Trigonal Sr2Pd3Ge from first principles

The starting structure is a calculated one from the Alexandria database (agm002278156).

Our DFT code relaxed the cell in PBEsol, with our DFT code's soft PAW datasets, plane waves to 420 eV, Gaussian smearing of 0.1 eV. A copy was also relaxed with the machine-learned potential SevenNet-l3i5.

Computing times, on virtual CPUs of a shared AMD EPYC server
Method | k-points | One run
PBEsol (our DFT code) | 8×8×8 | 31 s on 1 CPU
r2SCAN (our DFT code) | 8×8×8 | 60 s on 1 CPU
rMS-RPBEl (VASP) | 8×8×8 | not given
HSE06 (our DFT code) | 7×7×7 | 58 s on 6 CPUs
HISS (our DFT code) | 7×7×7 | 54 s on 6 CPUs
SevenNet-l3i5 | n/a | under 1 s on 1 CPU
One run is the wall time to compute the 6-atom cell from scratch, at fixed geometry with those k-points, plus any analysis of its bands, orbitals and charges, which differs between methods.

The plasma energy is the unscreened one, from the bands' slopes on the Fermi surface, which was sampled on a fine grid of its own, and not on the k-mesh. It is not the plasmon's energy, which is shifted by transitions between bands. Among metals that have been measured, Drude fits to optical data mostly come within 10% of such values for simple and noble metals. They are up to about 40% lower for transition metals and their compounds, and lower still for strongly correlated ones. The mean over directions is a root mean square, and can be far from the value in any one direction: here the values in the basal plane and along c differ by a factor of up to 1.6. The resistivity is only the part that phonons cause in a perfect, ordered crystal, by the Boltzmann equation with harmonic phonons and no thermal expansion. In tests, half of 74 compounds measured 1.1 to 2 times r2SCAN's value, or 1.2 to 2.1 times PBEsol's, in part from their defects. A quarter measured more, carbides often several times as much, and a few about a third less than was computed. The mean over directions is the inverse of the mean conductivity, and is near a polycrystal's value.

data_Sr2Pd3Ge
_symmetry_space_group_name_H-M 'R-3m'
_symmetry_Int_Tables_number 166
_cell_length_a 5.695
_cell_length_b 5.695
_cell_length_c 12.628
_cell_angle_alpha 90
_cell_angle_beta 90
_cell_angle_gamma 120
loop_
_atom_site_label
_atom_site_fract_x
_atom_site_fract_y
_atom_site_fract_z
Ge1 0 0 0
Sr1 0 0 0.3738
Pd1 0 0.5 0.5

Property | Method and value
Formation energy (eV/atom) | PBEsol gives −0.688, SevenNet-l3i5 gives −0.686
Volume per atom (Å³) | PBEsol gives 19.70, SevenNet-l3i5 gives 20.90
Resistivity from phonons at 300 K (mean over directions), in μΩ cm | PBEsol gives 22.5
Drude plasma energy (mean over directions), in eV | PBEsol gives 4.38

It has no band gap in PBEsol. It has none in HSE06 or HISS either.

At 0 K, PBEsol finds no imaginary vibration in a supercell of 48 atoms.